Relaxed structures from a DFT study of C on La's site in La2O3 (P-3m1)

They can include metastable forms and reference structures, such as a clean host or a free molecule. Learned potentials proposed many of the starting structures, and made any amorphous part.

A periodic cell (CLa23O36, charge +1), relaxed in r2SCAN:
60
Lattice="7.8705 0 -6.1266 -3.9353 6.8161 -6.1266 3.9353 6.8161 6.1266" pbc="T T T"
O 5.902 5.934 -8.533
O 1.913 5.716 -8.223
La 3.971 4.595 -7.655
La 1.858 7.998 -7.696
La 5.884 8.011 -7.542
O 3.867 9.07 -7.379
O 5.814 3.728 -6.374
O 6.142 10.264 -6.18
O 7.884 6.673 -6.072
O 4.134 6.543 -5.982
O -0.21 6.96 -6.028
La -2.007 5.668 -4.761
La 5.92 5.589 -4.687
La 3.998 9 -4.709
La 0.129 9.069 -4.664
La 3.902 2.253 -4.586
La 2.022 5.598 -4.638
La 7.895 9.146 -4.6
La 5.966 12.59 -4.582
O 4.005 11.288 -4.084
O 8.234 3.862 -4.007
O -0.033 4.575 -4.035
O 2.035 7.895 -4.033
O 5.949 7.922 -3.999
O -2.45 8.702 -4.017
O 5.771 1.147 -3.875
O 3.968 4.505 -3.908
O 7.885 11.383 -3.93
O 9.737 5.731 -2.253
O 0 8.944 -2.277
O 0.007 2.321 -2.194
O 1.97 5.612 -2.152
O 6.07 5.59 -2.243
O 3.957 9.024 -2.183
O 7.887 9.08 -2.155
O 2.017 12.425 -2.246
O 3.786 2.332 -2.068
La -0.137 4.598 -1.598
La 4.039 4.603 -1.551
La 1.991 7.895 -1.573
La 5.979 7.922 -1.561
La -0.037 11.329 -1.56
La 3.943 11.276 -1.591
La 1.865 1.041 -1.534
La 9.89 8.003 -1.456
La 7.964 4.556 -1.327
O 0.028 13.378 -0.201
O 3.89 6.763 -0.01
O 7.883 6.794 -0.023
O 5.889 10.212 0.024
O 1.949 10.264 0
O 5.642 3.515 0.105
O 1.6 3.263 0.345
C 1.104 2.977 1.535
La 5.9 5.634 1.503
La 2.029 5.845 1.499
La 3.967 9.128 1.472
O 3.841 4.535 2.137
O 5.883 7.919 2.151
O 2.005 8.013 2.184

A periodic cell (CLa23O36, charge -1), relaxed in r2SCAN:
60
Lattice="7.8705 0 -6.1266 -3.9353 6.8161 -6.1266 3.9353 6.8161 6.1266" pbc="T T T"
O 5.925 5.893 -8.461
O 1.913 5.681 -8.187
La 1.831 7.961 -7.672
La 3.966 4.551 -7.633
La 5.861 8.02 -7.557
O 3.828 9.049 -7.367
O 5.761 3.725 -6.349
O 6.112 10.245 -6.123
O 4.072 6.551 -5.988
O 7.883 6.599 -6.036
O -0.228 7.008 -5.978
La 5.878 5.584 -4.698
La -2.017 5.746 -4.672
La 3.956 9.031 -4.718
La -0.005 9.227 -4.676
La 3.911 2.239 -4.583
C 8.445 2.568 -4.59
La 1.962 5.662 -4.65
La 7.906 9.078 -4.578
La 5.964 12.552 -4.571
O 1.986 7.97 -4.078
O 3.895 4.503 -3.963
O -0.072 4.555 -4.043
O 5.92 7.929 -4.018
O -2.5 8.567 -3.954
O 3.991 11.299 -4.018
O 5.752 1.076 -3.856
O 8.236 3.702 -3.919
O 7.91 11.343 -3.908
O 6.09 5.611 -2.301
O 1.907 5.715 -2.278
O -0.028 2.302 -2.186
O 3.854 2.278 -2.157
O 9.733 5.694 -2.184
O -0.034 8.965 -2.235
O 3.934 9.023 -2.214
O 7.896 9.032 -2.152
O 2.06 12.522 -2.134
La 1.964 7.925 -1.589
La 5.939 7.906 -1.56
La -0.061 4.55 -1.513
La 3.948 4.595 -1.537
La 0.001 11.34 -1.47
La 3.925 11.262 -1.545
La 1.888 1.173 -1.426
La 7.915 4.533 -1.365
La 9.892 7.949 -1.44
O -0.015 13.314 -0.12
O 2.361 3.733 -0.05
O 3.949 6.795 -0.044
O 7.851 6.788 0.003
O 5.844 10.148 -0.033
O 1.947 10.178 -0.048
O 5.657 3.606 0.123
La 2.009 5.623 1.509
La 3.926 9.083 1.49
La 5.92 5.683 1.561
O 1.995 7.925 2.183
O 5.869 7.969 2.202
O 3.953 4.622 2.308

A periodic cell (CLa23O36, atomic moments summing to 0.6 μB), relaxed in r2SCAN:
60
Lattice="7.8705 0 -6.1266 -3.9353 6.8161 -6.1266 3.9353 6.8161 6.1266" pbc="T T T"
O 5.913 5.913 -8.518
O 1.922 5.707 -8.224
La 3.974 4.585 -7.665
La 1.823 7.984 -7.677
La 5.874 8.033 -7.618
O 3.842 9.049 -7.36
O 5.783 3.698 -6.387
O 6.139 10.246 -6.188
O 7.881 6.668 -6.091
O 4.115 6.527 -5.984
O -0.193 6.983 -6.015
La 5.945 5.571 -4.696
La -1.995 5.701 -4.741
La 3.986 8.996 -4.727
La 3.906 2.269 -4.584
La 2.018 5.618 -4.636
La 0.073 9.145 -4.63
La 7.893 9.115 -4.618
La 5.972 12.586 -4.596
O 4.026 11.28 -4.071
O 8.143 3.888 -4.037
O -0.031 4.572 -4.028
O 2.014 7.914 -4.037
O 5.938 7.915 -4.009
O -2.438 8.684 -4.011
O 5.734 1.121 -3.86
O 3.968 4.513 -3.909
O 7.895 11.374 -3.95
O 6.068 5.599 -2.259
O 0.022 8.981 -2.252
O -0.023 2.307 -2.203
O 1.965 5.62 -2.167
O 9.77 5.709 -2.233
O 3.95 9.024 -2.193
O 7.878 9.07 -2.182
O 2.069 12.472 -2.203
O 3.784 2.34 -2.073
La -0.119 4.576 -1.563
La 1.992 7.886 -1.563
La 5.961 7.914 -1.569
La 3.956 11.272 -1.578
La 1.86 1.084 -1.49
La 4.04 4.614 -1.539
La 9.865 7.99 -1.468
La -0.001 11.349 -1.54
La 7.958 4.522 -1.414
O 0.028 13.377 -0.189
O 3.935 6.774 -0.067
O 7.891 6.795 -0.043
O 5.886 10.205 0.011
O 1.969 10.265 0.001
O 5.636 3.548 0.082
O 1.636 3.304 0.305
La 2.034 5.734 1.527
La 5.961 5.667 1.508
La 3.946 9.121 1.481
C 1.273 3.103 1.621
O 3.979 4.625 2.179
O 1.993 7.968 2.166
O 5.882 7.951 2.162

A periodic cell (CLa23O36, charge +1), relaxed in r2SCAN:
60
Lattice="7.8705 0 -6.1266 -3.9353 6.8161 -6.1266 3.9353 6.8161 6.1266" pbc="T T T"
O 5.065 8.451 -9.957
O 5.954 5.856 -8.501
O 1.898 5.839 -8.293
La 3.959 4.569 -7.659
La 5.878 7.871 -7.442
La 1.908 8.012 -7.438
O 3.934 9.083 -7.261
O 5.731 3.65 -6.307
O 7.738 13.361 -6.312
O 2.096 3.407 -6.151
O 7.807 6.505 -6.061
O -0.234 7.033 -6.061
O 4.077 6.505 -6.029
O 6.102 10.49 -6.032
La 3.978 2.313 -4.735
La -2.017 5.691 -4.739
La 3.942 9.088 -4.659
La 5.909 5.541 -4.634
La 2.008 5.634 -4.623
La 7.897 9.141 -4.627
La -0.118 9.158 -4.637
La 6.023 12.566 -4.634
O -0.038 4.553 -4.105
O 5.9 7.941 -4.054
O 1.967 7.966 -4.054
O 3.95 11.356 -4.05
O 3.928 4.502 -3.91
O 7.916 11.372 -3.915
O 6.739 1.59 -3.841
C 7.858 2.266 -3.85
O 7.827 3.571 -3.821
O 4.066 2.146 -2.369
O 9.656 5.63 -2.379
O 0 2.276 -2.286
O 1.922 5.695 -2.236
O 6.08 5.663 -2.171
O -0.101 8.941 -2.175
O 7.889 9.038 -2.242
O 2.008 12.535 -2.235
O 3.939 9.088 -2.138
La 1.985 1.211 -1.597
La -0.067 4.523 -1.594
La 1.958 7.916 -1.609
La 9.895 7.9 -1.597
La 5.946 7.958 -1.612
La 3.912 11.389 -1.606
La 3.949 4.514 -1.527
La -0.034 11.365 -1.532
La 7.953 4.559 -1.316
O 2.259 3.441 -0.176
O 3.88 6.71 -0.025
O 1.908 10.33 -0.033
O 5.571 3.446 0.097
O 8.166 6.909 0.065
La 1.993 5.631 1.387
La 3.94 9.09 1.4
La 5.849 5.675 1.504
O 1.991 7.915 2.024
O 5.931 7.988 2.031
O 3.908 4.573 2.217

A periodic cell (CLa23O36, charge -1), relaxed in r2SCAN:
60
Lattice="7.8705 0 -6.1266 -3.9353 6.8161 -6.1266 3.9353 6.8161 6.1266" pbc="T T T"
O 5.235 7.894 -10.065
O 1.951 5.654 -8.346
O 6.039 5.7 -8.344
La 1.998 7.942 -7.748
La 3.985 4.561 -7.65
La 5.873 7.9 -7.529
O 3.918 9.168 -7.435
O 5.723 3.513 -6.319
O 3.964 6.599 -6.163
O -0.072 6.646 -6.102
O 6.233 10.209 -6.115
O -3.614 7.056 -5.76
C -2.782 7.95 -5.219
La 3.87 9.057 -4.777
La -0.125 9.169 -4.782
La 1.975 5.66 -4.689
La 4.011 2.24 -4.638
La -1.812 5.411 -4.567
La 5.94 5.586 -4.585
La 7.841 9.048 -4.603
La 5.951 12.51 -4.608
O 5.825 7.912 -4.052
O 1.89 7.979 -4.143
O 3.977 11.327 -4.107
O 3.931 4.505 -3.988
O 7.939 11.359 -3.962
O 5.826 1.067 -3.931
O 0.099 4.406 -3.89
O 7.955 4.742 -3.809
O -0.137 8.978 -2.364
O 1.942 5.761 -2.301
O 3.859 9.06 -2.271
O 7.816 9.068 -2.193
O 1.966 12.455 -2.206
O 0.079 2.212 -2.117
O 3.963 2.266 -2.145
O 5.922 5.704 -2.144
O 10.025 5.791 -1.91
La 2.054 1.089 -1.586
La 3.911 4.595 -1.551
La 1.9 7.932 -1.64
La 5.854 7.974 -1.554
La 3.958 11.308 -1.585
La 7.948 4.676 -1.514
La 0.026 11.198 -1.542
La 0.102 4.47 -1.401
La 9.823 8.105 -1.449
O 2.179 3.885 -0.101
O 7.886 6.853 -0.055
O 5.791 10.201 -0.089
O 0.02 6.884 -0.041
O 3.928 6.866 0
O 1.98 10.212 -0.004
O 5.584 3.516 0.151
La 5.878 5.62 1.465
La 3.98 8.998 1.502
La 2.003 5.712 1.559
O 5.96 7.919 2.103
O 3.903 4.521 2.249
O 1.984 8.005 2.253

A periodic cell (CLa47O72, charge +1), relaxed in r2SCAN:
120
Lattice="-11.8058 -6.8161 0 0 -13.6322 0 -7.8705 0 12.2532" pbc="T T T"
O -7.937 -13.669 0.008
O -5.841 -10.269 0.006
O -9.833 -10.156 0.008
O -3.889 -6.853 0.018
O -5.954 -3.437 0.018
O -1.961 -3.357 0.017
O -11.813 -13.948 0.178
O -3.662 -13.488 0.177
O -8.136 -6.659 0.177
La -2.019 -8.034 1.443
La -7.911 -4.467 1.444
La -1.874 -1.147 1.444
La -9.796 -14.847 1.453
La -5.859 -14.755 1.508
La -11.812 -11.412 1.509
La -7.87 -11.366 1.494
La -3.893 -11.292 1.453
La -9.921 -7.956 1.452
La -5.94 -7.929 1.509
La -3.933 -4.55 1.481
O -9.827 -12.536 2.122
O -5.877 -12.474 2.121
O -7.906 -9.085 2.121
O -5.931 -5.654 2.12
O -1.978 -5.727 2.121
O -3.892 -2.266 2.12
O -7.807 -15.868 2.187
O -11.8 -9.168 2.188
O -4.003 -9.059 2.188
O -12.931 -18.848 2.271
O -10.669 -18.821 2.274
C -11.808 -18.182 2.257
O -11.824 -16.876 2.276
O -13.667 -14.846 3.835
O -9.947 -14.846 3.849
O -3.819 -11.422 3.849
O -13.763 -7.827 3.836
O -9.846 -7.828 3.85
O -7.987 -4.605 3.835
O -5.853 -14.746 3.93
O -11.807 -11.423 3.931
O -7.87 -11.365 3.928
O -5.952 -7.926 3.932
O -3.936 -4.549 3.917
La -7.864 -15.909 4.607
La -13.783 -12.549 4.553
La -9.835 -12.547 4.56
La -5.865 -12.477 4.559
La -11.81 -9.1 4.607
La -7.91 -9.072 4.559
La -3.938 -9.086 4.606
La -5.941 -5.651 4.554
La -3.888 -2.26 4.553
La -13.784 -19.33 4.783
La -11.812 -15.894 4.782
La -9.822 -5.686 4.782
O -11.806 -18.181 5.017
O -13.779 -10.178 6.05
O -5.945 -3.445 6.049
O -11.815 -13.692 6.097
O -7.9 -13.682 6.051
O -9.862 -10.182 6.052
O -5.849 -10.233 6.052
O -15.69 -6.801 6.096
O -7.914 -6.784 6.098
O -3.886 -6.842 6.05
O -14.037 -16.874 6.195
O -11.82 -7.134 6.197
O -9.558 -3.272 6.196
La -15.761 -18.128 7.645
La -9.781 -14.783 7.645
La -15.739 -11.366 7.572
La -11.797 -11.398 7.624
La -7.87 -11.366 7.599
La -9.874 -8.002 7.645
La -5.934 -7.947 7.623
La -11.805 -4.551 7.598
La -5.878 -1.12 7.624
La -13.806 -14.775 7.656
La -13.755 -7.986 7.655
La -7.854 -4.521 7.657
O -11.801 -15.941 8.239
O -13.749 -5.667 8.239
O -9.866 -5.674 8.241
O -15.785 -15.852 8.345
O -13.797 -12.476 8.274
O -9.813 -12.483 8.261
O -5.931 -12.49 8.261
O -11.833 -9.16 8.345
O -15.75 -9.128 8.273
O -7.865 -9.124 8.26
O -5.867 -5.676 8.272
O -7.799 -2.268 8.345
O -15.737 -18.201 10.054
O -9.858 -14.768 10.054
O -17.772 -14.737 10.051
O -13.688 -14.728 10.147
O -15.74 -11.365 10.087
O -11.804 -11.437 10.052
O -7.87 -11.365 10.092
O -17.646 -7.921 10.051
O -13.856 -7.905 10.146
O -9.824 -7.942 10.054
O -7.873 -4.646 10.147
O -11.806 -4.549 10.114
La -15.749 -15.881 10.741
La -11.759 -15.923 10.717
La -17.672 -12.526 10.721
La -13.767 -12.457 10.722
La -15.782 -9.112 10.721
La -11.825 -9.112 10.741
La -9.874 -5.718 10.717
La -13.785 -5.636 10.716
La -7.843 -2.284 10.741
La -17.733 -19.297 10.761
La -9.807 -12.491 10.76
La -7.877 -9.123 10.76
O -17.435 -16.873 12.16
O -10.122 -10.076 12.159
O -7.859 -0.328 12.159

A periodic cell (CLa47O72, charge -1), relaxed in r2SCAN:
120
Lattice="-11.8058 -6.8161 0 0 -13.6322 0 -7.8705 0 12.2532" pbc="T T T"
O -5.914 -17.024 0.02
O -3.926 -13.592 0
O -9.798 -10.195 0.035
O -0.006 -6.828 0.011
O -7.941 -6.833 0.138
O -11.611 -6.594 0.359
C -10.767 -19.334 0.899
La -7.987 -4.505 1.424
La -9.859 -14.83 1.526
La -5.89 -14.771 1.521
La -11.847 -11.436 1.508
La -7.821 -11.438 1.518
La -9.732 -8.215 1.525
La -1.933 -8.019 1.535
La -5.91 -7.906 1.51
La -3.98 -4.538 1.494
La -3.878 -11.329 1.558
La -1.974 -1.089 1.583
O -11.795 -9.137 2.109
O -5.986 -5.614 2.143
O -7.83 -15.929 2.193
O -9.829 -12.5 2.152
O -5.858 -12.496 2.2
O -7.786 -9.183 2.214
O -3.965 -9.039 2.2
O -10.586 -5.788 2.175
O -2.017 -5.704 2.157
O -3.92 -2.258 2.174
O -11.806 -15.78 2.266
O -2.127 -12.57 2.291
O -8.079 -4.629 3.813
O -11.822 -11.405 3.934
O -9.776 -7.986 3.884
O -3.987 -4.537 3.939
O -9.79 -14.763 3.989
O -5.894 -14.764 3.972
O -13.799 -14.744 3.995
O -7.856 -11.405 3.991
O -3.945 -11.295 4.046
O -13.751 -8.005 3.97
O -5.945 -7.886 3.958
La -13.802 -19.337 4.588
La -7.872 -15.948 4.621
La -11.802 -15.846 4.591
La -13.822 -12.48 4.608
La -9.845 -12.508 4.611
La -5.873 -12.505 4.639
La -11.781 -9.124 4.616
La -5.991 -5.636 4.575
La -3.939 -2.271 4.626
La -7.835 -9.125 4.655
La -3.968 -9.017 4.653
La -9.901 -5.775 4.719
O -11.813 -18.158 4.867
O -11.769 -13.605 6.133
O -13.781 -10.234 6.099
O -9.835 -10.232 6.109
O -5.947 -10.15 6.12
O -11.709 -7.122 6.132
O -7.934 -6.767 6.117
O -3.976 -6.747 6.113
O -5.995 -3.444 6.064
O -3.913 -0.019 6.074
O -7.864 -13.664 6.208
O -13.94 -16.838 6.272
O -9.584 -3.29 6.258
La -11.786 -4.446 7.532
La -15.688 -18.089 7.591
La -13.752 -14.756 7.629
La -15.757 -11.365 7.621
La -11.811 -11.369 7.636
La -13.751 -7.946 7.602
La -7.893 -4.507 7.648
La -9.755 -14.725 7.668
La -7.866 -11.339 7.661
La -9.868 -7.967 7.681
La -5.932 -7.912 7.652
La -5.909 -1.084 7.663
O -5.868 -12.448 8.233
O -13.704 -5.644 8.178
O -11.72 -15.853 8.298
O -15.776 -15.828 8.301
O -13.797 -12.463 8.278
O -9.828 -12.448 8.349
O -15.767 -9.075 8.258
O -11.83 -9.114 8.334
O -7.874 -9.092 8.329
O -9.883 -5.654 8.258
O -5.912 -5.645 8.306
O -7.815 -2.252 8.41
O -15.663 -18.148 10.02
O -13.833 -7.877 10.04
O -17.75 -14.699 10.055
O -13.686 -14.729 10.061
O -11.825 -11.37 10.056
O -15.759 -11.338 10.069
O -7.835 -11.343 10.123
O -9.831 -7.916 10.097
O -11.801 -4.474 10.058
O -7.877 -4.539 10.12
O -9.723 -14.673 10.24
O -17.718 -7.879 10.152
La -17.621 -19.206 10.721
La -15.716 -15.83 10.723
La -17.702 -12.497 10.745
La -13.771 -12.472 10.741
La -15.72 -9.079 10.713
La -9.877 -5.663 10.739
La -13.704 -5.622 10.685
La -11.74 -15.843 10.753
La -9.872 -12.339 10.812
La -11.832 -9.07 10.756
La -7.855 -9.076 10.817
La -7.843 -2.328 10.762
O -17.391 -16.713 12.119
O -10.109 -10.112 12.103
O -15.664 -13.58 12.233
O -13.816 -10.177 12.193
O -11.894 -6.74 12.202
O -9.849 -3.452 12.219

A periodic cell (CLa47O72, atomic moments summing to 0.6 μB), relaxed in r2SCAN:
120
Lattice="-11.8058 -6.8161 0 0 -13.6322 0 -7.8705 0 12.2532" pbc="T T T"
O -9.843 -10.153 0.016
O -3.922 -6.814 0.025
O -5.91 -3.427 0.008
O -11.815 -13.794 0.147
O -8.062 -6.687 0.164
O -10.121 -17.165 0.292
La -1.978 -8.018 1.443
La -9.913 -7.92 1.442
La -9.756 -14.702 1.498
La -5.807 -14.726 1.509
La -11.818 -11.377 1.508
La -7.854 -11.299 1.508
La -3.873 -11.331 1.532
La -5.93 -7.934 1.516
La -3.898 -4.556 1.495
La -7.792 -4.488 1.507
La -1.921 -1.073 1.53
C -10.495 -17.356 1.626
O -10.29 -18.603 2.112
O -11.51 -16.561 2.063
O -7.768 -15.833 2.101
O -9.815 -12.463 2.155
O -5.897 -12.457 2.153
O -11.798 -9.124 2.183
O -7.928 -9.041 2.159
O -3.97 -9.038 2.177
O -5.89 -5.665 2.163
O -1.962 -5.729 2.156
O -3.886 -2.282 2.163
O -2.121 -12.566 2.27
O -13.629 -14.872 3.827
O -9.876 -7.749 3.834
O -9.855 -14.748 3.87
O -11.807 -11.388 3.941
O -7.885 -4.563 3.875
O -3.917 -4.571 3.946
O -5.851 -14.741 3.954
O -7.874 -11.309 3.961
O -3.984 -11.299 3.986
O -13.758 -7.982 3.995
O -5.948 -7.932 3.951
La -13.859 -19.331 4.587
La -7.847 -15.887 4.588
La -13.749 -12.548 4.582
La -9.833 -12.477 4.61
La -5.916 -12.475 4.608
La -11.795 -9.088 4.622
La -7.931 -9.016 4.589
La -3.928 -9.043 4.622
La -5.902 -5.67 4.614
La -3.912 -2.3 4.605
La -11.736 -15.901 4.679
La -9.845 -5.584 4.69
O -11.868 -18.17 4.933
O -9.584 -16.895 6.091
O -15.683 -13.661 6.061
O -11.806 -13.685 6.075
O -7.896 -13.638 6.076
O -3.95 -13.608 6.121
O -13.766 -10.274 6.117
O -9.858 -10.152 6.063
O -7.93 -6.79 6.106
O -5.924 -3.454 6.08
O -5.929 -10.16 6.2
O -14.056 -16.857 6.262
O -11.815 -7.076 6.257
La -13.802 -14.797 7.64
La -9.803 -14.769 7.641
La -15.736 -11.39 7.614
La -7.895 -11.34 7.646
La -13.778 -7.947 7.632
La -9.916 -7.94 7.648
La -11.887 -4.559 7.551
La -7.862 -4.531 7.641
La -5.885 -1.12 7.625
La -15.801 -18.113 7.656
La -11.836 -11.369 7.654
La -5.973 -8.005 7.688
O -11.793 -15.939 8.226
O -9.893 -5.611 8.222
O -13.788 -12.502 8.309
O -9.851 -12.481 8.284
O -5.955 -12.494 8.301
O -15.748 -9.132 8.258
O -7.928 -9.095 8.339
O -5.894 -5.735 8.296
O -13.831 -5.641 8.284
O -7.83 -2.27 8.316
O -15.797 -15.846 8.408
O -11.861 -9.136 8.353
O -17.665 -7.952 10.044
O -13.755 -14.78 10.105
O -9.859 -14.765 10.058
O -15.769 -11.385 10.075
O -11.825 -11.402 10.091
O -7.918 -11.369 10.105
O -13.867 -7.882 10.113
O -9.882 -7.89 10.06
O -7.868 -4.63 10.1
O -11.866 -4.547 10.074
O -15.843 -18.132 10.188
O -17.774 -14.84 10.211
La -11.776 -15.914 10.729
La -17.706 -12.541 10.735
La -15.762 -9.131 10.717
La -13.825 -5.628 10.729
La -9.906 -5.649 10.712
La -7.867 -2.291 10.735
La -17.814 -19.375 10.785
La -15.695 -15.844 10.76
La -13.771 -12.489 10.756
La -9.857 -12.504 10.791
La -11.858 -9.082 10.757
La -8.018 -9.123 10.804
O -10.092 -10.019 12.12
O -7.821 -0.303 12.118
O -15.767 -13.621 12.236
O -11.784 -13.637 12.23
O -13.851 -10.189 12.226
O -9.856 -3.475 12.2

A periodic cell (CLa47O72, charge +1), relaxed in r2SCAN:
120
Lattice="-11.8058 -6.8161 0 0 -13.6322 0 -7.8705 0 12.2532" pbc="T T T"
O -7.917 -13.607 0.026
O -9.838 -10.125 0.024
O -3.896 -6.815 0.045
O -5.919 -3.448 0.054
O -11.811 -13.807 0.187
O -8.05 -6.689 0.175
O -10.174 -17.211 0.356
La -2.033 -7.959 1.434
La -9.907 -7.945 1.44
C -10.679 -17.498 1.548
La -5.849 -14.74 1.507
La -9.775 -14.603 1.464
La -11.829 -11.349 1.511
La -7.834 -11.29 1.512
La -3.857 -11.33 1.537
La -5.927 -7.945 1.52
La -7.72 -4.543 1.469
La -3.894 -4.533 1.496
La -1.933 -1.053 1.535
O -7.888 -15.896 2.05
O -10.296 -18.586 2.121
O -11.429 -16.614 2.114
O -5.884 -12.469 2.146
O -9.814 -12.424 2.152
O -11.81 -9.11 2.18
O -7.92 -9.039 2.171
O -3.978 -9.041 2.182
O -5.867 -5.675 2.168
O -1.967 -5.694 2.165
O -3.905 -2.26 2.159
O -2.068 -12.532 2.262
O -13.623 -14.863 3.818
O -9.901 -14.738 3.833
O -9.879 -7.735 3.833
O -7.91 -4.588 3.838
O -5.897 -14.762 3.92
O -11.803 -11.375 3.941
O -7.861 -11.306 3.969
O -3.973 -11.304 3.986
O -13.767 -7.972 3.99
O -5.946 -7.926 3.963
O -3.922 -4.551 3.954
La -13.839 -19.323 4.589
La -7.888 -15.898 4.566
La -13.75 -12.53 4.589
La -9.829 -12.469 4.614
La -5.909 -12.488 4.599
La -11.799 -9.078 4.621
La -7.935 -9.009 4.593
La -3.924 -9.038 4.622
La -5.906 -5.66 4.615
La -3.924 -2.284 4.598
La -11.755 -15.873 4.75
La -9.832 -5.604 4.762
O -11.85 -18.157 4.931
O -9.575 -16.865 6.089
O -15.671 -13.653 6.074
O -11.804 -13.669 6.088
O -7.912 -13.648 6.075
O -3.968 -13.615 6.104
O -13.758 -10.274 6.122
O -9.855 -10.148 6.069
O -7.934 -6.764 6.105
O -5.953 -3.45 6.078
O -5.916 -10.154 6.224
O -14.04 -16.84 6.269
O -11.819 -7.067 6.251
La -15.719 -11.387 7.613
La -13.776 -7.951 7.624
La -9.921 -7.93 7.649
La -11.906 -4.539 7.564
La -5.885 -1.132 7.612
La -15.811 -18.108 7.654
La -13.805 -14.779 7.655
La -9.788 -14.75 7.66
La -11.827 -11.365 7.663
La -7.887 -11.326 7.65
La -5.963 -7.995 7.686
La -7.854 -4.511 7.655
O -11.79 -15.918 8.236
O -9.902 -5.591 8.208
O -13.776 -12.492 8.332
O -9.835 -12.462 8.306
O -5.955 -12.501 8.298
O -15.741 -9.133 8.252
O -7.928 -9.074 8.336
O -5.886 -5.725 8.305
O -13.843 -5.64 8.287
O -7.832 -2.261 8.344
O -15.793 -15.839 8.423
O -11.857 -9.132 8.357
O -17.66 -7.957 10.035
O -13.761 -14.773 10.133
O -9.851 -14.741 10.084
O -15.756 -11.381 10.082
O -11.812 -11.391 10.11
O -7.894 -11.342 10.119
O -13.858 -7.878 10.112
O -9.894 -7.869 10.055
O -7.865 -4.618 10.12
O -11.88 -4.531 10.078
O -15.842 -18.124 10.214
O -17.768 -14.834 10.245
La -11.762 -15.891 10.738
La -17.694 -12.513 10.727
La -15.755 -9.127 10.712
La -13.822 -5.632 10.718
La -9.915 -5.622 10.697
La -17.803 -19.395 10.756
La -15.692 -15.838 10.761
La -13.752 -12.473 10.771
La -9.838 -12.48 10.805
La -11.86 -9.082 10.758
La -8.04 -9.087 10.779
La -7.864 -2.274 10.751
O -10.059 -9.982 12.133
O -19.589 -7.083 12.124
O -11.783 -13.633 12.248
O -13.848 -10.179 12.228
O -9.874 -3.462 12.199

A periodic cell (CLa23O36, charge +1), relaxed in r2SCAN:
60
Lattice="7.8705 0 -6.1266 -3.9353 6.8161 -6.1266 3.9353 6.8161 6.1266" pbc="T T T"
O 5.888 5.849 -8.524
O 3.916 9.108 -8.492
O 1.889 5.739 -8.156
La 1.849 8.009 -7.718
La 3.943 4.569 -7.64
La 5.93 7.895 -7.459
O 5.769 3.797 -6.299
O 7.767 13.321 -6.266
O 5.816 10.122 -6.227
O 1.985 10.176 -6.158
O 7.781 6.654 -6.101
O 4.082 6.865 -6.132
O -0.256 6.995 -5.991
La -2.068 5.637 -4.739
La 1.888 5.68 -4.66
La -0.015 9.155 -4.697
La 3.927 2.291 -4.639
La 5.888 5.602 -4.634
La 3.939 9.038 -4.587
La 7.901 9.06 -4.541
La 5.929 12.595 -4.548
O -0.077 4.531 -4.067
O 8.089 3.785 -3.997
O 3.873 4.586 -4.021
O 1.945 7.949 -4.022
O -2.515 8.647 -3.99
O 3.956 11.341 -3.974
O 5.769 1.126 -3.918
O 5.921 7.925 -3.943
O 7.816 11.318 -3.922
C 8.403 2.631 -3.53
O 9.699 5.618 -2.266
O 1.878 5.699 -2.27
O -0.041 2.271 -2.183
O 3.874 2.283 -2.217
O 6.039 5.619 -2.244
O -0.077 8.963 -2.242
O 3.896 9.041 -2.154
O 7.904 9.049 -2.123
O 1.984 12.513 -2.146
La -0.102 4.535 -1.564
La 3.904 4.584 -1.577
La 1.918 7.912 -1.585
La 1.909 1.174 -1.488
La 5.924 7.933 -1.526
La 9.876 7.881 -1.492
La -0.064 11.322 -1.522
La 3.904 11.304 -1.531
La 7.868 4.62 -1.248
O 2.316 3.632 -0.097
O 5.839 10.166 -0.05
O 3.893 6.727 -0.007
O 7.872 6.758 -0.025
O 1.861 10.245 0.023
La 2.032 5.602 1.426
La 3.911 9.067 1.476
La 5.9 5.703 1.585
O 1.97 7.892 2.149
O 3.964 4.557 2.222
O 5.886 7.965 2.151

A periodic cell (CLa23O36, charge -1), relaxed in r2SCAN:
60
Lattice="7.8705 0 -6.1266 -3.9353 6.8161 -6.1266 3.9353 6.8161 6.1266" pbc="T T T"
O 3.969 6.808 -12.013
O 1.852 5.785 -8.423
O 5.943 5.639 -8.199
La 3.865 4.579 -7.644
La 5.954 7.92 -7.635
La 1.989 7.91 -7.466
O 3.959 9.117 -7.467
O 5.483 3.526 -6.232
O 0.043 6.865 -6.155
O 1.985 3.429 -6.101
O 3.75 6.588 -6.087
O 6.08 10.409 -6.014
C 7.366 1.183 -5.48
La 3.971 2.324 -4.706
La 3.869 9.103 -4.731
La 7.823 9.113 -4.669
La 5.891 5.606 -4.637
La -0.069 9.156 -4.56
La 5.835 12.363 -4.648
La -1.917 5.703 -4.477
La 1.979 5.676 -4.538
O 6.684 1.109 -4.384
O 5.817 7.942 -4.095
O 1.955 7.988 -3.962
O 3.848 11.333 -3.987
O 0.017 4.543 -3.866
O 3.921 4.531 -3.874
O 7.908 4.677 -3.927
O 7.887 11.375 -3.941
O -1.816 7.87 -3.794
O 4.14 2.167 -2.331
O 7.771 9.072 -2.274
O 0.018 2.277 -2.23
O 5.944 5.726 -2.173
O 3.93 9.128 -2.183
O 1.947 5.71 -2.096
O 9.881 5.803 -2.093
O 0.027 9.165 -2.071
O 1.948 12.604 -2.138
La 7.907 4.594 -1.599
La 5.843 7.972 -1.583
La 9.775 8.122 -1.573
La 2.046 1.279 -1.507
La 3.98 4.519 -1.493
La 1.977 7.972 -1.502
La 0.026 11.399 -1.482
La 3.866 11.408 -1.518
La 0.042 4.481 -1.389
O 2.278 3.414 -0.228
O 0.019 6.832 -0.021
O 4.004 6.875 0.003
O 2.035 10.322 -0.04
O 5.687 3.512 0.101
O 7.957 6.902 0.091
La 1.95 5.725 1.546
La 5.854 5.734 1.51
La 3.971 9.124 1.496
O 1.958 8.01 2.102
O 5.938 8.027 2.17
O 3.899 4.621 2.257
